Relaxed structures: Sc2OSeTe

The Se and Te atoms of Sc2OSeTe were arranged in different patterns on the sites that they share. All patterns used one cell of 15 atoms with 6 of these sites, and the atoms and the lattice relaxed.

Sc2OSeTe (R3m), relaxed in PBEsol (VASP):
{"group": "R3m", "cell": {"a": 3.652, "c": 24.733}, "sites": [["O", "3a", 0, 0, 0.7355], ["Sc", "3a", 0, 0, 0.0722], ["Sc", "3a", 0, 0, 0.8935], ["Se", "3a", 0, 0, 0.4956], ["Te", "3a", 0, 0, 0.303]]}
